Tetragonal HfTaMnAu9 from first principles

HfTaMnAu9 was built from Nb2MnPt9 (P4/mmm) by replacing Pt by Au, then replacing Nb by Hf, then replacing 50% of the Hf by Ta in an ordered pattern.

How was it computed?
Our DFT code relaxed the cell in r2SCAN, with our DFT code's soft PAW datasets, plane waves to 500 eV, Gaussian smearing of 0.1 eV. A copy was also relaxed with PBEsol (our DFT code).

Computing times, on virtual CPUs of a shared AMD EPYC server
Method | k-points | One run
r2SCAN (our DFT code) | 5×5×5 | 2.5 min on 6 CPUs
r2SCAN (VASP) | 5×5×5 | not given
PBEsol (our DFT code) | 5×5×5 | 2.8 min on 2 CPUs
r2SCAN (our DFT code, second run) | 5×5×5 | 2 min on 4 CPUs
PBEsol+DMFT (w2dynamics) | 6×6×6 | not given
One run is the wall time to compute the 24-atom cell from scratch, at fixed geometry with those k-points, plus any analysis of its bands, orbitals and charges, which differs between methods. DMFT's k-points and times are for primitive cells, which can have fewer atoms, and one run covers its bands and all the iterations of its loop.

r2SCAN tends to overstate a metal's moments. The formation energy's elemental references include antiferromagnetic fcc Mn. Bulk HfTaMnAu9 was computed with parallel spins. At its relaxed geometry under PBEsol, one antiparallel start ends within 15 meV per magnetic atom, so the true order is left open.

What does the calculation predict?
Property | Method and value
Formation energy (eV/atom) | r2SCAN gives −0.045, PBEsol gives 0.007
Spin moment per atom (μB) | r2SCAN gives 0.54, PBEsol gives 0.43
Volume per atom (Å³) | r2SCAN gives 17.81, PBEsol gives 17.28

It has no band gap in r2SCAN. In VASP, r2SCAN gives a spin moment per atom of 0.39 μB. Dynamical mean-field theory (PBEsol+DMFT in w2dynamics; U = 6 eV and J = 0.76 eV on Mn d) describes the paramagnet at 600 K. Such results depend on U and J. The paramagnet is a metal whose carriers scatter off the localised d electrons of Mn, so no mass enhancement is given. It has unscreened d moments of up to 3.9 μB.

What is known of its stability?
At 0 K, the machine-learned potential PET-OMat-S finds a vibration that is very soft or unstable. Its r2SCAN energy of mixing from Hf2MnAu9 and Ta2MnAu9 in the P4/mmm structure is −6 meV/atom.

Where are the atoms?
data_HfTaMnAu9
_symmetry_space_group_name_H-M 'I4/mmm'
_symmetry_Int_Tables_number 139
_cell_length_a 5.871
_cell_length_b 5.871
_cell_length_c 24.803
_cell_angle_alpha 90
_cell_angle_beta 90
_cell_angle_gamma 90
loop_
_atom_site_label
_atom_site_fract_x
_atom_site_fract_y
_atom_site_fract_z
Mn1 0 0 0
Mn2 0 0 0.5
Ta1 0 0 0.1644
Hf1 0 0 0.3354
Au1 0 0.5 0
Au2 0.25 0.25 0.25
Au3 0 0.5 0.1661
Au4 0.249 0.249 0.083